Relaxed structures: InSe

In InSe, every Se atom was replaced by S or Te. Each began in the structure of InSe, and the atoms and the lattice relaxed within its symmetry.

InSe (R3m), relaxed in PBE+D3(BJ) (our DFT code):
{"group": "R3m", "cell": {"a": 4.037, "c": 24.903}, "sites": [["In", "3a", 0, 0, 0], ["In", "3a", 0, 0, 0.1122], ["Se", "3a", 0, 0, 0.6151], ["Se", "3a", 0, 0, 0.8303]]}

InSe (R3m), relaxed in PBE+D3 (GPAW):
{"group": "R3m", "cell": {"a": 4.053, "c": 25.024}, "sites": [["In", "3a", 0, 0, 0.0005], ["In", "3a", 0, 0, 0.1117], ["Se", "3a", 0, 0, 0.6165], ["Se", "3a", 0, 0, 0.829]]}

InS (R3m), relaxed in PBE+D3(BJ) (our DFT code):
{"group": "R3m", "cell": {"a": 3.883, "c": 24.096}, "sites": [["In", "3a", 0, 0, 0.1141], ["In", "3a", 0, 0, 0.9981], ["S", "3a", 0, 0, 0.6157], ["S", "3a", 0, 0, 0.8298]]}

InS (R3m), relaxed in PBE+D3 (GPAW):
{"group": "R3m", "cell": {"a": 3.893, "c": 24.207}, "sites": [["In", "3a", 0, 0, 0.0016], ["In", "3a", 0, 0, 0.8863], ["S", "3a", 0, 0, 0.1713], ["S", "3a", 0, 0, 0.3832]]}

InS (R3m), relaxed in r2SCAN+rVV10 (our DFT code):
{"group": "R3m", "cell": {"a": 3.869, "c": 24.36}, "sites": [["In", "3a", 0, 0, 0.0012], ["In", "3a", 0, 0, 0.8867], ["S", "3a", 0, 0, 0.172], ["S", "3a", 0, 0, 0.3825]]}

InTe (R3m), relaxed in PBE+D3 (GPAW):
{"group": "R3m", "cell": {"a": 4.351, "c": 26.298}, "sites": [["In", "3a", 0, 0, 0.8911], ["In", "3a", 0, 0, 0.9967], ["Te", "3a", 0, 0, 0.1725], ["Te", "3a", 0, 0, 0.3821]]}

InTe (R3m), relaxed in r2SCAN+rVV10 (our DFT code):
{"group": "R3m", "cell": {"a": 4.312, "c": 26.656}, "sites": [["In", "3a", 0, 0, 0.8917], ["In", "3a", 0, 0, 0.996], ["Te", "3a", 0, 0, 0.1734], ["Te", "3a", 0, 0, 0.3812]]}

InTe (R3m), relaxed in LDA (CP2K):
{"group": "R3m", "cell": {"a": 4.275, "c": 25.956}, "sites": [["In", "3a", 0, 0, 0.8909], ["In", "3a", 0, 0, 0.9968], ["Te", "3a", 0, 0, 0.1713], ["Te", "3a", 0, 0, 0.3833]]}

InS (R3m), held on the lattice of InSe, relaxed in PBE+D3 (GPAW):
{"group": "R3m", "cell": {"a": 4.053, "c": 25.035}, "sites": [["In", "3a", 0, 0, 0.1124], ["In", "3a", 0, 0, 0.9997], ["S", "3a", 0, 0, 0.6228], ["S", "3a", 0, 0, 0.8228]]}

InS (R3m), held on the lattice of InSe, relaxed in r2SCAN+rVV10 (our DFT code):
{"group": "R3m", "cell": {"a": 4.019, "c": 25.25}, "sites": [["In", "3a", 0, 0, 0.8882], ["In", "3a", 0, 0, 0.9997], ["S", "3a", 0, 0, 0.1782], ["S", "3a", 0, 0, 0.3763]]}
